Triclinic ScAgSn2Se4 from first principles

ScAgSn2Se4 was modelled from ScAgSn2Se4 (P2/m) by rearranging the Sc and Ag atoms into a pattern of space group P-1.

Structure relaxed by r2SCAN in the program VASP. Also run on that structure: the hybrid HSE06 (VASP). Relaxed separately: PBEsol (GPAW).

Computing times, on virtual CPUs of a shared Intel Xeon server
Method | k-points | One run
r2SCAN (VASP) | 3×3×2 | not given
PBEsol (GPAW) | 3×3×2 | 10 min on 8 CPUs
M11 (VASP) | 2×2×1 | not given
HSE06 (VASP) | 2×2×1 | not given
One run is the wall time to compute the 24-atom cell from scratch, at fixed geometry with those k-points, plus any analysis of its bands, orbitals and charges, which differs between methods.

data_ScAgSn2Se4
_symmetry_space_group_name_H-M 'P-1'
_symmetry_Int_Tables_number 2
_cell_length_a 8.296
_cell_length_b 8.337
_cell_length_c 10.76
_cell_angle_alpha 67.51
_cell_angle_beta 79.51
_cell_angle_gamma 60.26
loop_
_atom_site_label
_atom_site_fract_x
_atom_site_fract_y
_atom_site_fract_z
Sc1 0.3369 0.163 0.8323
Ag1 0 0.5 0.5
Se1 0.1957 0.0754 0.6637
Se2 0.1697 0.5636 0.6757
Se3 0.4949 0.7818 0.0039
Se4 0.0277 0.2435 0.9856
Se5 0.6465 0.0775 0.6649
Se6 0.3391 0.3884 0.3395
Ag2 0.1607 0.3363 0.1656
Sc2 0.5 0 0.5
Sn1 0.6531 0.3395 0.1781
Sn2 0 0 0.5
Sn3 0.1631 0.8449 0.157
Sn4 0.5 0.5 0.5

Property | r2SCAN | HSE06 | PBEsol
Band gap (eV) | 0.66 | 1.01 | 0.22
Formation energy (eV/atom) | −0.802 | n/a | −0.713
Volume per atom (Å³) | 24.87 | n/a | 23.71
Harmonic-mean electron mass (m_e) | 0.554 | n/a | n/a

In r2SCAN the gap is indirect; the valence edge is mainly Se p and Sn s; the conduction edge is mainly Sc d and Sn p. M11 typically makes a semiconductor's gap 4.2 eV too wide. The hybrid M11 in the program VASP disagrees on the band gap, giving 5.22 eV.

At 0 K, the machine-learned potential PET-OMat-S finds a vibration that is very soft or unstable.